Relaxed structures: YSi2

Films of YSi2 with (11-20) faces were cut to different thicknesses. Each has the bulk's composition, and bare surfaces. The in-plane lattice was held at the bulk's, and all atoms relaxed.

The (11-20) surface of YSi2 (P6/mmm), 4.1 Å film, relaxed in PBEsol (GPAW):
6
Lattice="7.0581 0 0 0 3.8852 0 0 0 15.0361" pbc="T T F"
Si 1.227 1.943 6.435
Si 5.831 1.943 6.435
Y 3.529 0 6.615
Y 0 0 8.421
Si 2.302 1.943 8.601
Si 4.756 1.943 8.601

The (11-20) surface of YSi2 (P6/mmm), 6.1 Å film, relaxed in PBEsol (GPAW):
9
Lattice="7.0581 0 0 0 3.8852 0 0 0 17.0723" pbc="T T F"
Si 1.224 1.943 6.42
Si 5.834 1.943 6.42
Y 3.529 0 6.655
Y 0 0 8.536
Si 2.291 1.943 8.536
Si 4.768 1.943 8.536
Y 3.529 0 10.417
Si 1.224 1.943 10.652
Si 5.834 1.943 10.652

The (11-20) surface of YSi2 (P6/mmm), 8.1 Å film, relaxed in PBEsol (GPAW):
12
Lattice="7.0581 0 0 0 3.8852 0 0 0 19.1084" pbc="T T F"
Si 1.218 1.943 6.427
Si 5.84 1.943 6.427
Y 3.529 0 6.712
Si 2.311 1.943 8.524
Si 4.747 1.943 8.524
Y 0 0 8.56
Y 3.529 0 10.548
Si 1.218 1.943 10.585
Si 5.841 1.943 10.585
Y 0 0 12.396
Si 2.311 1.943 12.682
Si 4.747 1.943 12.682

The (11-20) surface of YSi2 (P6/mmm), 10.2 Å film, relaxed in PBEsol (GPAW):
15
Lattice="7.0581 0 0 0 3.8852 0 0 0 21.1445" pbc="T T F"
Si 1.218 1.943 6.465
Si 5.84 1.943 6.465
Y 3.529 0 6.727
Si 2.334 1.943 8.542
Si 4.724 1.943 8.542
Y 0 0 8.571
Y 3.529 0 10.572
Si 1.175 1.943 10.572
Si 5.883 1.943 10.572
Y 0 0 12.574
Si 2.334 1.943 12.603
Si 4.724 1.943 12.603
Y 3.529 0 14.418
Si 1.218 1.943 14.68
Si 5.84 1.943 14.68
